Relaxed structures: YbPtSb

Films of YbPtSb with (110) faces were cut to different thicknesses. Each has the bulk's composition, and bare surfaces. The in-plane lattice was held at the bulk's, and all atoms relaxed.

The (110) surface of YbPtSb (F-43m), 4.6 Å film, relaxed in r2SCAN:
6
Lattice="6.5716 0 0 0 4.6468 0 0 0 15.3057" pbc="T T F"
Yb 3.294 2.323 6.329
Sb 6.484 2.323 6.575
Pt 5.007 0 6.781
Pt 1.721 2.323 8.524
Sb 3.199 0 8.731
Yb 0.009 0 8.976

The (110) surface of YbPtSb (F-43m), 4.6 Å film, relaxed in PBEsol:
6
Lattice="6.5215 0 0 0 4.6114 0 0 0 15.3057" pbc="T T F"
Yb 3.265 2.306 6.326
Sb 6.431 2.306 6.591
Pt 4.977 0 6.775
Pt 1.717 2.306 8.531
Sb 3.171 0 8.715
Yb 0.004 0 8.98

The (110) surface of YbPtSb (F-43m), 6.9 Å film, relaxed in r2SCAN:
9
Lattice="6.5716 0 0 0 4.6468 0 0 0 17.6114" pbc="T T F"
Yb 3.206 2.323 6.389
Sb 6.433 2.323 6.411
Pt 4.987 0 6.69
Yb 0.129 0 8.806
Sb 3.335 0 8.806
Pt 1.784 2.323 8.806
Pt 4.987 0 10.921
Yb 3.206 2.323 11.222
Sb 6.433 2.323 11.2

The (110) surface of YbPtSb (F-43m), 6.9 Å film, relaxed in PBEsol:
9
Lattice="6.5215 0 0 0 4.6114 0 0 0 17.6114" pbc="T T F"
Yb 3.184 2.306 6.397
Sb 6.395 2.306 6.464
Pt 4.952 0 6.685
Yb 0.117 0 8.806
Sb 3.308 0 8.806
Pt 1.752 2.306 8.806
Pt 4.952 0 10.926
Sb 6.395 2.306 11.148
Yb 3.184 2.306 11.215

The (110) surface of YbPtSb (F-43m), 9.2 Å film, relaxed in r2SCAN:
12
Lattice="6.5716 0 0 0 4.6468 0 0 0 19.9171" pbc="T T F"
Yb 3.235 2.323 6.368
Sb 6.459 2.323 6.476
Pt 5.017 0 6.69
Sb 3.289 0 8.734
Pt 1.677 2.323 8.68
Yb 0.037 0 8.898
Yb 3.323 2.323 11.02
Pt 4.963 0 11.238
Sb 0.003 2.323 11.183
Pt 1.731 2.323 13.227
Sb 3.174 0 13.442
Yb 6.521 0 13.549

The (110) surface of YbPtSb (F-43m), 9.2 Å film, relaxed in PBEsol:
12
Lattice="6.5215 0 0 0 4.6114 0 0 0 19.9171" pbc="T T F"
Yb 3.205 2.306 6.389
Sb 6.408 2.306 6.514
Pt 4.976 0 6.701
Pt 1.667 2.306 8.702
Sb 3.27 0 8.758
Yb 0.039 0 8.895
Yb 3.299 2.306 11.022
Pt 4.928 0 11.215
Sb 0.01 2.306 11.159
Pt 1.715 2.306 13.216
Sb 3.147 0 13.403
Yb 6.466 0 13.528

The (110) surface of YbPtSb (F-43m), 11.5 Å film, relaxed in r2SCAN:
15
Lattice="6.5716 0 0 0 4.6468 0 0 0 22.2228" pbc="T T F"
Yb 3.243 2.323 6.374
Sb 6.453 2.323 6.467
Pt 5.022 0 6.68
Pt 1.699 2.323 8.7
Sb 3.31 0 8.763
Yb 0.058 0 8.872
Pt 4.854 0 11.111
Yb 3.239 2.323 11.111
Sb 6.553 2.323 11.111
Yb 0.058 0 13.351
Sb 3.31 0 13.46
Pt 1.699 2.323 13.523
Pt 5.022 0 15.543
Yb 3.243 2.323 15.849
Sb 6.453 2.323 15.756

The (110) surface of YbPtSb (F-43m), 11.5 Å film, relaxed in PBEsol:
15
Lattice="6.5215 0 0 0 4.6114 0 0 0 22.2228" pbc="T T F"
Yb 3.21 2.306 6.398
Sb 6.401 2.306 6.516
Pt 4.979 0 6.698
Pt 1.685 2.306 8.728
Sb 3.284 0 8.784
Yb 0.056 0 8.881
Pt 4.836 0 11.111
Yb 3.223 2.306 11.111
Sb 6.511 2.306 11.111
Yb 0.056 0 13.342
Sb 3.284 0 13.438
Pt 1.685 2.306 13.495
Pt 4.979 0 15.525
Sb 6.401 2.306 15.707
Yb 3.21 2.306 15.825
